Relaxed structures: La2CuO4

Biaxial strain was applied to La2CuO4 in the (110) plane. Positive strain is tensile. The atoms and the rest of the lattice relaxed, so that the only stress is the imposed one.

La2CuO4 (I4/mmm), relaxed in r2SCAN+D4 (our DFT code):
{"group": "I4/mmm", "cell": {"a": 3.982, "c": 12.578}, "sites": [["Cu", "2a", 0, 0, 0], ["La", "4e", 0, 0, 0.3517], ["O", "4c", 0, 0.5, 0], ["O", "4d", 0, 0.5, 0.25]]}

La2CuO4 (I4/mmm), +1% biaxial strain in the (110) plane, relaxed in r2SCAN (our DFT code):
{"group": "Fmmm", "cell": {"a": 5.616, "b": 5.701, "c": 12.75}, "sites": [["Cu", "4a", 0, 0, 0], ["La", "8i", 0, 0, 0.3512], ["O", "8e", 0.25, 0.25, 0], ["O", "8f", 0.25, 0.25, 0.25]]}

La2CuO4 (I4/mmm), +1% biaxial strain in the (110) plane, relaxed in PBEsol (our DFT code):
{"group": "Fmmm", "cell": {"a": 5.569, "b": 5.655, "c": 12.635}, "sites": [["Cu", "4a", 0, 0, 0], ["La", "8i", 0, 0, 0.3514], ["O", "8e", 0.25, 0.25, 0], ["O", "8f", 0.25, 0.25, 0.25]]}

La2CuO4 (I4/mmm), +1% biaxial strain in the (110) plane, relaxed in r2SCAN+D4 (our DFT code):
{"group": "Fmmm", "cell": {"a": 5.603, "b": 5.688, "c": 12.704}, "sites": [["Cu", "4a", 0, 0, 0], ["La", "8i", 0, 0, 0.3513], ["O", "8e", 0.25, 0.25, 0], ["O", "8f", 0.25, 0.25, 0.25]]}

La2CuO4 (I4/mmm), +1% biaxial strain in the (110) plane, relaxed in HSE06 (our DFT code):
{"group": "Fmmm", "cell": {"a": 5.619, "b": 5.701, "c": 12.692}, "sites": [["Cu", "4a", 0, 0, 0], ["La", "8i", 0, 0, 0.3508], ["O", "8e", 0.25, 0.25, 0], ["O", "8f", 0.25, 0.25, 0.25]]}

La2CuO4 (I4/mmm), +1% biaxial strain in the (110) plane, relaxed in HISS (our DFT code):
{"group": "Fmmm", "cell": {"a": 5.607, "b": 5.69, "c": 12.672}, "sites": [["Cu", "4a", 0, 0, 0], ["La", "8i", 0, 0, 0.3511], ["O", "8e", 0.25, 0.25, 0], ["O", "8f", 0.25, 0.25, 0.25]]}

La2CuO4 (I4/mmm), +1% biaxial strain in the (110) plane, relaxed in LDA (CP2K):
{"group": "Fmmm", "cell": {"a": 5.548, "b": 5.635, "c": 12.582}, "sites": [["Cu", "4a", 0, 0, 0], ["La", "8i", 0, 0, 0.3518], ["O", "8e", 0.25, 0.25, 0], ["O", "8f", 0.25, 0.25, 0.25]]}

La2CuO4 (I4/mmm), +2% biaxial strain in the (110) plane, relaxed in r2SCAN (our DFT code):
{"group": "Fmmm", "cell": {"a": 5.589, "b": 5.757, "c": 12.876}, "sites": [["Cu", "4a", 0, 0, 0], ["La", "8i", 0, 0, 0.3508], ["O", "8e", 0.25, 0.25, 0], ["O", "8f", 0.25, 0.25, 0.25]]}

La2CuO4 (I4/mmm), +2% biaxial strain in the (110) plane, relaxed in PBEsol (our DFT code):
{"group": "Fmmm", "cell": {"a": 5.541, "b": 5.711, "c": 12.76}, "sites": [["Cu", "4a", 0, 0, 0], ["La", "8i", 0, 0, 0.3509], ["O", "8e", 0.25, 0.25, 0], ["O", "8f", 0.25, 0.25, 0.25]]}

La2CuO4 (I4/mmm), +2% biaxial strain in the (110) plane, relaxed in r2SCAN+D4 (our DFT code):
{"group": "Fmmm", "cell": {"a": 5.577, "b": 5.744, "c": 12.83}, "sites": [["Cu", "4a", 0, 0, 0], ["La", "8i", 0, 0, 0.3509], ["O", "8e", 0.25, 0.25, 0], ["O", "8f", 0.25, 0.25, 0.25]]}

La2CuO4 (I4/mmm), +2% biaxial strain in the (110) plane, relaxed in HSE06 (our DFT code):
{"group": "Fmmm", "cell": {"a": 5.594, "b": 5.758, "c": 12.818}, "sites": [["Cu", "4a", 0, 0, 0], ["La", "8i", 0, 0, 0.3503], ["O", "8e", 0.25, 0.25, 0], ["O", "8f", 0.25, 0.25, 0.25]]}

La2CuO4 (I4/mmm), +2% biaxial strain in the (110) plane, relaxed in HISS (our DFT code):
{"group": "Fmmm", "cell": {"a": 5.583, "b": 5.746, "c": 12.798}, "sites": [["Cu", "4a", 0, 0, 0], ["La", "8i", 0, 0, 0.3507], ["O", "8e", 0.25, 0.25, 0], ["O", "8f", 0.25, 0.25, 0.25]]}

La2CuO4 (I4/mmm), +2% biaxial strain in the (110) plane, relaxed in LDA (CP2K):
{"group": "Fmmm", "cell": {"a": 5.518, "b": 5.691, "c": 12.707}, "sites": [["Cu", "4a", 0, 0, 0], ["La", "8i", 0, 0, 0.3514], ["O", "8e", 0.25, 0.25, 0], ["O", "8f", 0.25, 0.25, 0.25]]}

La2CuO4 (I4/mmm), +3% biaxial strain in the (110) plane, relaxed in r2SCAN (our DFT code):
{"group": "Fmmm", "cell": {"a": 5.564, "b": 5.814, "c": 13.003}, "sites": [["Cu", "4a", 0, 0, 0], ["La", "8i", 0, 0, 0.3503], ["O", "8e", 0.25, 0.25, 0], ["O", "8f", 0.25, 0.25, 0.25]]}

La2CuO4 (I4/mmm), +3% biaxial strain in the (110) plane, relaxed in PBEsol (our DFT code):
{"group": "Fmmm", "cell": {"a": 5.514, "b": 5.767, "c": 12.885}, "sites": [["Cu", "4a", 0, 0, 0], ["La", "8i", 0, 0, 0.3505], ["O", "8e", 0.25, 0.25, 0], ["O", "8f", 0.25, 0.25, 0.25]]}

La2CuO4 (I4/mmm), +3% biaxial strain in the (110) plane, relaxed in r2SCAN+D4 (our DFT code):
{"group": "Fmmm", "cell": {"a": 5.551, "b": 5.801, "c": 12.955}, "sites": [["Cu", "4a", 0, 0, 0], ["La", "8i", 0, 0, 0.3505], ["O", "8e", 0.25, 0.25, 0], ["O", "8f", 0.25, 0.25, 0.25]]}

La2CuO4 (I4/mmm), +3% biaxial strain in the (110) plane, relaxed in HSE06 (our DFT code):
{"group": "Fmmm", "cell": {"a": 5.571, "b": 5.814, "c": 12.944}, "sites": [["Cu", "4a", 0, 0, 0], ["La", "8i", 0, 0, 0.3499], ["O", "8e", 0.25, 0.25, 0], ["O", "8f", 0.25, 0.25, 0.25]]}

La2CuO4 (I4/mmm), +3% biaxial strain in the (110) plane, relaxed in HISS (our DFT code):
{"group": "Fmmm", "cell": {"a": 5.56, "b": 5.802, "c": 12.923}, "sites": [["Cu", "4a", 0, 0, 0], ["La", "8i", 0, 0, 0.3503], ["O", "8e", 0.25, 0.25, 0], ["O", "8f", 0.25, 0.25, 0.25]]}

La2CuO4 (I4/mmm), +3% biaxial strain in the (110) plane, relaxed in LDA (CP2K):
{"group": "Fmmm", "cell": {"a": 5.49, "b": 5.747, "c": 12.831}, "sites": [["Cu", "4a", 0, 0, 0], ["La", "8i", 0, 0, 0.351], ["O", "8e", 0.25, 0.25, 0], ["O", "8f", 0.25, 0.25, 0.25]]}

La2CuO4 (I4/mmm), +3% biaxial strain in the (110) plane, other dimensions held, relaxed in r2SCAN (our DFT code):
{"group": "Fmmm", "cell": {"a": 5.644, "b": 5.814, "c": 13.003}, "sites": [["Cu", "4a", 0, 0, 0], ["La", "8i", 0, 0, 0.35], ["O", "8e", 0.25, 0.25, 0], ["O", "8f", 0.25, 0.25, 0.25]]}

La2CuO4 (I4/mmm), +3% biaxial strain in the (110) plane, other dimensions held, relaxed in PBEsol (our DFT code):
{"group": "Fmmm", "cell": {"a": 5.599, "b": 5.767, "c": 12.885}, "sites": [["Cu", "4a", 0, 0, 0], ["La", "8i", 0, 0, 0.35], ["O", "8e", 0.25, 0.25, 0], ["O", "8f", 0.25, 0.25, 0.25]]}

La2CuO4 (I4/mmm), +3% biaxial strain in the (110) plane, other dimensions held, relaxed in r2SCAN+D4 (our DFT code):
{"group": "Fmmm", "cell": {"a": 5.632, "b": 5.801, "c": 12.955}, "sites": [["Cu", "4a", 0, 0, 0], ["La", "8i", 0, 0, 0.3501], ["O", "8e", 0.25, 0.25, 0], ["O", "8f", 0.25, 0.25, 0.25]]}

La2CuO4 (I4/mmm), +3% biaxial strain in the (110) plane, other dimensions held, relaxed in HSE06 (our DFT code):
{"group": "Fmmm", "cell": {"a": 5.645, "b": 5.814, "c": 12.944}, "sites": [["Cu", "4a", 0, 0, 0], ["La", "8i", 0, 0, 0.3495], ["O", "8e", 0.25, 0.25, 0], ["O", "8f", 0.25, 0.25, 0.25]]}

La2CuO4 (I4/mmm), +3% biaxial strain in the (110) plane, other dimensions held, relaxed in HISS (our DFT code):
{"group": "Fmmm", "cell": {"a": 5.633, "b": 5.802, "c": 12.923}, "sites": [["Cu", "4a", 0, 0, 0], ["La", "8i", 0, 0, 0.3499], ["O", "8e", 0.25, 0.25, 0], ["O", "8f", 0.25, 0.25, 0.25]]}

La2CuO4 (I4/mmm), +3% biaxial strain in the (110) plane, other dimensions held, relaxed in LDA (CP2K):
{"group": "Fmmm", "cell": {"a": 5.579, "b": 5.747, "c": 12.831}, "sites": [["Cu", "4a", 0, 0, 0], ["La", "8i", 0, 0, 0.3505], ["O", "8e", 0.25, 0.25, 0], ["O", "8f", 0.25, 0.25, 0.25]]}
